Crystal record: Cr2Ni3Zn (P4/mmm)

This crystal was modelled from Fe2Ni3Zn (P4/mmm; itself made from NiFe by substitution) by replacing Fe by Cr.

Method
The geometry is from PBEsol (our DFT code, 420 eV cutoff) under symmetry constraints. Single-point runs followed with all-electron PBE (FLEUR). Values from the machine-learned potential MACE-MPA-0 follow a separate relaxation.

Computing times, on virtual CPUs of a shared Intel Xeon (Granite Rapids) server
Method | k-points | One run
PBEsol (our DFT code) | 12×12×2 | 1.9 min on 6 CPUs
PBE (FLEUR) | 12×12×2 | not given
MACE-MPA-0 | n/a | under 1 s on 1 CPU
One run is the wall time to compute the 12-atom cell from scratch, at fixed geometry with those k-points, plus any analysis of its bands, orbitals and charges, which differs between methods.

The density of states is a broadened average over interpolated bands, and can be 20% or more from the value at the Fermi level itself. The spins were started parallel, and another order may lie lower.

Structure
data_Cr2Ni3Zn
_symmetry_space_group_name_H-M 'P4/mmm'
_symmetry_Int_Tables_number 123
_cell_length_a 2.464
_cell_length_b 2.464
_cell_length_c 21.604
_cell_angle_alpha 90
_cell_angle_beta 90
_cell_angle_gamma 90
loop_
_atom_site_label
_atom_site_fract_x
_atom_site_fract_y
_atom_site_fract_z
Cr1 0 0 0.2497
Cr2 0 0 0.4166
Ni1 0.5 0.5 0
Ni2 0.5 0.5 0.1696
Ni3 0.5 0.5 0.3335
Ni4 0.5 0.5 0.5
Zn1 0 0 0.0837

Stability
At 0 K, MACE-MPA-0 finds no imaginary vibration at the zone centre.

Properties
Property | PBEsol | MACE-MPA-0 | PBE
Formation energy (eV/atom) | −0.043 | −0.024 | n/a
Spin moment per atom (μB) | 0.08 | n/a | 0.00
Volume per atom (Å³) | 10.93 | 11.50 | n/a
Bulk modulus (GPa) | n/a | 166 | n/a
Density of states within 0.4 eV of E_F (states/eV per atom) | 1.00 | n/a | 1.01

It has no band gap in PBEsol, and the states at the Fermi level are mainly Cr d and Ni d. In Quantum ESPRESSO, PBEsol converged to another spin state. With 16×16×3 k-points in place of 12×12×2, PBEsol gives a spin moment per atom of 0.04 μB.